Relaxed structures: In4AlAs5

In In4AlAs5, one In atom in 16 was replaced by Ga or Hg. All runs used one cell of 40 atoms, in which the atoms and the lattice relaxed.

In4AlAs5 (I-4), relaxed in HISS:
{"group": "I-4", "cell": {"a": 9.444, "c": 5.983}, "sites": [["Al", "2d", 0, 0.5, 0.75], ["As", "2a", 0, 0, 0], ["As", "8g", 0.0944, 0.3085, 0.5146], ["In", "8g", 0.1007, 0.7965, 0.2498]]}

In4AlAs5 (I-4), relaxed in HSE06:
{"group": "I-4", "cell": {"a": 9.503, "c": 6.023}, "sites": [["Al", "2d", 0, 0.5, 0.75], ["As", "2a", 0, 0, 0], ["As", "8g", 0.0941, 0.3088, 0.5152], ["In", "8g", 0.1008, 0.7963, 0.2497]]}

Ga substituting for In in In4AlAs5 (I-4), 1 in 16, relaxed in r2SCAN:
40
Lattice="-9.4759 -0.0055 5.997 0.0054 9.4675 -5.9971 -0.0049 -9.4668 -5.996" pbc="T T T"
As -2.923 -0.9 -9.104
As -0.785 2.876 -8.993
In -3.784 -2.804 -7.498
In -1.9 0.96 -7.536
As -1.822 -3.85 -6.078
As -1.782 5.629 -6.11
As -0.002 -0.001 -6
As -5.621 -1.808 -5.891
As -9.427 0.091 -5.902
As -3.816 1.814 -5.923
In -2.798 -5.724 -4.496
In -6.651 -3.794 -4.488
In -0.979 -1.919 -4.493
Al -4.753 0.03 -4.503
Ga -8.518 1.92 -4.501
In -2.798 3.794 -4.503
In -0.914 7.543 -4.495
As -6.645 0.941 -3.18
As -2.944 -0.864 -3.072
As -4.727 -4.761 -2.978
As -4.741 4.742 -3.011
As -8.571 -2.961 -2.88
As -0.891 2.925 -2.902
In -5.72 -6.673 -1.466
Al -9.477 -4.769 -1.46
In -3.784 -2.806 -1.499
In -7.554 -0.933 -1.533
In -1.907 0.96 -1.463
In -5.717 2.799 -1.537
Al -9.458 4.71 -1.533
In -7.547 8.54 -1.46
As -7.662 3.841 -0.096
As -7.72 -5.73 -0.001
As -5.655 -1.82 0.076
As -3.876 1.796 0.075
In -6.705 -3.792 1.501
Al -4.748 -0.018 1.492
In -8.519 1.923 1.498
As -6.547 0.886 2.91
As -8.598 -2.897 3.11

Ga substituting for In in In4AlAs5 (I-4), 1 in 16, relaxed in PBEsol:
40
Lattice="-9.4453 -0.0044 5.9765 0.0042 9.4382 -5.9768 -0.004 -9.4375 -5.9758" pbc="T T T"
As -2.908 -0.9 -9.071
As -0.786 2.864 -8.965
In -3.772 -2.795 -7.474
In -1.894 0.957 -7.51
As -1.821 -3.836 -6.054
As -1.781 5.615 -6.087
As -0.002 -0.002 -5.98
As -5.604 -1.805 -5.873
As -9.398 0.09 -5.884
As -3.801 1.813 -5.906
In -2.79 -5.707 -4.48
In -6.629 -3.781 -4.473
In -0.975 -1.913 -4.478
Al -4.736 0.032 -4.487
Ga -8.492 1.913 -4.486
In -2.79 3.785 -4.488
In -0.91 7.519 -4.481
As -6.626 0.94 -3.166
As -2.93 -0.862 -3.059
As -4.712 -4.746 -2.968
As -4.728 4.729 -3.002
As -8.54 -2.948 -2.873
As -0.891 2.913 -2.895
In -5.7 -6.65 -1.46
Al -9.445 -4.753 -1.455
In -3.772 -2.796 -1.494
In -7.529 -0.927 -1.528
In -1.9 0.957 -1.457
In -5.699 2.791 -1.533
Al -9.43 4.696 -1.529
In -7.523 8.516 -1.455
As -7.635 3.829 -0.093
As -7.692 -5.713 0.002
As -5.639 -1.818 0.073
As -3.863 1.794 0.071
In -6.685 -3.779 1.496
Al -4.732 -0.018 1.487
In -8.493 1.918 1.492
As -6.529 0.887 2.903
As -8.569 -2.882 3.098

Ga substituting for In in In4AlAs5 (I-4), 1 in 16, relaxed in HISS:
40
Lattice="-9.4145 -0.0044 5.9622 0.0044 9.4075 -5.9623 -0.004 -9.407 -5.9615" pbc="T T T"
As -2.899 -0.898 -9.044
As -0.789 2.854 -8.943
In -3.76 -2.789 -7.454
In -1.888 0.953 -7.49
As -1.777 5.598 -6.068
As -1.814 -3.821 -6.037
As -0.002 -0.001 -5.966
As -5.589 -1.801 -5.864
As -9.368 0.088 -5.873
As -3.789 1.808 -5.893
In -2.783 -5.685 -4.471
In -6.607 -3.769 -4.464
In -0.969 -1.904 -4.467
Al -4.721 0.029 -4.476
Ga -8.464 1.906 -4.475
In -2.782 3.771 -4.477
In -0.91 7.499 -4.469
As -6.604 0.938 -3.151
As -4.698 -4.729 -2.962
As -2.918 -0.864 -3.05
As -4.71 4.712 -2.993
As -8.512 -2.934 -2.871
As -0.889 2.902 -2.89
In -5.68 -6.628 -1.459
Al -9.415 -4.736 -1.454
In -3.76 -2.791 -1.49
In -7.507 -0.927 -1.522
In -1.893 0.953 -1.457
In -5.678 2.784 -1.526
Al -9.399 4.682 -1.523
In -7.501 8.485 -1.454
As -7.608 3.814 -0.09
As -7.662 -5.693 0.001
As -5.621 -1.812 0.07
As -3.845 1.791 0.069
In -6.656 -3.768 1.492
Al -4.717 -0.017 1.484
In -8.465 1.91 1.49
As -6.51 0.885 2.899
As -8.537 -2.875 3.085

Ga substituting for In in In4AlAs5 (I-4), 1 in 16, relaxed in HSE06:
40
Lattice="-9.4728 -0.0047 6.0026 0.0046 9.4655 -6.0028 -0.0043 -9.4649 -6.0019" pbc="T T T"
As -2.919 -0.901 -9.109
As -0.791 2.875 -9
In -3.783 -2.804 -7.506
In -1.901 0.96 -7.54
As -1.823 -3.847 -6.082
As -1.785 5.63 -6.113
As -0.002 -0.001 -6.006
As -5.621 -1.809 -5.9
As -9.426 0.088 -5.913
As -3.815 1.816 -5.93
In -2.798 -5.721 -4.5
In -6.649 -3.792 -4.493
In -0.976 -1.918 -4.498
Al -4.751 0.029 -4.507
Ga -8.516 1.92 -4.506
In -2.798 3.793 -4.507
In -0.916 7.542 -4.5
As -6.641 0.94 -3.176
As -2.94 -0.867 -3.074
As -4.726 -4.758 -2.982
As -4.739 4.741 -3.013
As -8.568 -2.956 -2.887
As -0.892 2.922 -2.907
In -5.716 -6.671 -1.469
Al -9.473 -4.766 -1.464
In -3.783 -2.806 -1.501
In -7.552 -0.933 -1.532
In -1.907 0.96 -1.466
In -5.715 2.799 -1.538
Al -9.457 4.711 -1.533
In -7.545 8.537 -1.463
As -7.658 3.84 -0.094
As -7.713 -5.725 -0.002
As -5.653 -1.821 0.075
As -3.872 1.799 0.074
In -6.7 -3.791 1.503
Al -4.746 -0.017 1.494
In -8.517 1.923 1.499
As -6.547 0.887 2.915
As -8.593 -2.895 3.11

Hg substituting for In in In4AlAs5 (I-4), 1 in 16, relaxed in r2SCAN:
40
Lattice="-9.4886 0.0116 6.0095 -0.0132 9.5203 -6.012 0.0081 -9.5222 -6.0149" pbc="T T T"
As -2.93 -0.884 -9.107
As -0.902 2.953 -8.922
In -3.789 -2.819 -7.525
In -1.933 0.984 -7.518
Al -0.024 4.757 -7.514
As -1.812 -3.867 -6.113
As -1.83 5.657 -6.095
As -9.476 0.027 -6.011
As -5.644 -1.813 -5.931
As -3.871 1.816 -5.916
In -2.796 -5.719 -4.494
In -6.687 -3.792 -4.518
In -0.946 -1.947 -4.518
Al -4.753 -0.006 -4.497
Hg -8.533 1.966 -4.489
In -2.824 3.794 -4.506
In -0.966 7.608 -4.532
As -2.921 -0.902 -3.106
As -6.56 0.894 -3.106
As -4.754 -4.753 -3.012
As -4.758 4.759 -3.005
As -8.607 -2.912 -2.929
As -0.899 2.938 -2.912
In -5.714 -6.689 -1.494
Al -9.474 -4.747 -1.517
In -3.787 -2.82 -1.507
In -7.536 -0.947 -1.511
In -1.917 0.944 -1.492
In -5.707 2.801 -1.515
In -7.592 8.566 -1.506
As -7.686 -5.644 -0.104
As -7.682 3.869 -0.102
As -9.487 0.01 -0.011
As -5.627 -1.811 0.101
As -3.842 1.829 0.096
In -6.675 -3.815 1.48
Al -4.739 0.014 1.507
In -8.536 1.948 1.499
As -6.56 0.903 2.916
As -8.586 -2.948 3.086

Hg substituting for In in In4AlAs5 (I-4), 1 in 16, relaxed in PBEsol:
40
Lattice="-9.4552 0.0105 5.9877 -0.012 9.4877 -5.9901 0.0079 -9.4887 -5.9917" pbc="T T T"
As -2.914 -0.882 -9.07
As -0.892 2.933 -8.898
In -3.776 -2.809 -7.496
In -1.927 0.982 -7.489
Al -0.025 4.738 -7.488
As -1.808 -3.852 -6.087
As -1.827 5.639 -6.069
As -9.437 0.035 -5.98
As -5.627 -1.81 -5.912
As -3.856 1.814 -5.896
In -2.786 -5.697 -4.474
In -6.664 -3.779 -4.501
In -0.941 -1.94 -4.502
Al -4.738 -0.005 -4.477
Hg -8.503 1.96 -4.474
In -2.814 3.781 -4.488
In -0.962 7.583 -4.519
As -2.905 -0.901 -3.091
As -6.55 0.898 -3.099
As -4.738 -4.737 -3.001
As -4.741 4.742 -2.993
As -8.575 -2.897 -2.919
As -0.896 2.924 -2.903
In -5.694 -6.663 -1.488
Al -9.437 -4.73 -1.51
In -3.774 -2.811 -1.501
In -7.508 -0.941 -1.505
In -1.908 0.938 -1.485
In -5.685 2.789 -1.509
In -7.567 8.536 -1.501
As -7.659 -5.637 -0.092
As -7.65 3.852 -0.1
As -9.453 0.009 -0.011
As -5.609 -1.808 0.098
As -3.825 1.827 0.093
In -6.65 -3.803 1.473
Al -4.721 0.015 1.502
In -8.506 1.94 1.493
As -6.541 0.901 2.91
As -8.554 -2.937 3.072

Hg substituting for In in In4AlAs5 (I-4), 1 in 16, relaxed in HSE06:
40
Lattice="-9.4752 0.0174 6.016 -0.0197 9.5175 -6.0197 0.011 -9.5216 -6.0261" pbc="T T T"
As -2.925 -0.884 -9.121
As -0.902 2.95 -8.94
In -3.786 -2.818 -7.539
In -1.931 0.984 -7.531
Al -0.03 4.754 -7.524
As -1.813 -3.864 -6.122
As -1.835 5.659 -6.101
As -9.469 0.029 -6.027
As -5.64 -1.812 -5.946
As -3.866 1.82 -5.929
In -2.791 -5.717 -4.501
In -6.676 -3.789 -4.527
In -0.945 -1.948 -4.526
Al -4.75 -0.005 -4.504
Hg -8.529 1.958 -4.504
In -2.825 3.795 -4.512
In -0.969 7.605 -4.537
As -2.916 -0.902 -3.11
As -6.558 0.902 -3.112
As -4.747 -4.75 -3.017
As -4.756 4.761 -3.011
As -8.592 -2.903 -2.938
As -0.902 2.937 -2.919
In -5.704 -6.686 -1.499
Al -9.459 -4.741 -1.523
In -3.782 -2.818 -1.51
In -7.526 -0.941 -1.513
In -1.917 0.944 -1.495
In -5.701 2.804 -1.517
In -7.588 8.566 -1.511
As -7.674 -5.643 -0.103
As -7.671 3.872 -0.101
As -9.476 0.016 -0.013
As -5.621 -1.81 0.097
As -3.837 1.834 0.093
In -6.665 -3.813 1.48
Al -4.732 0.016 1.508
In -8.526 1.952 1.499
As -6.554 0.909 2.921
As -8.573 -2.941 3.084
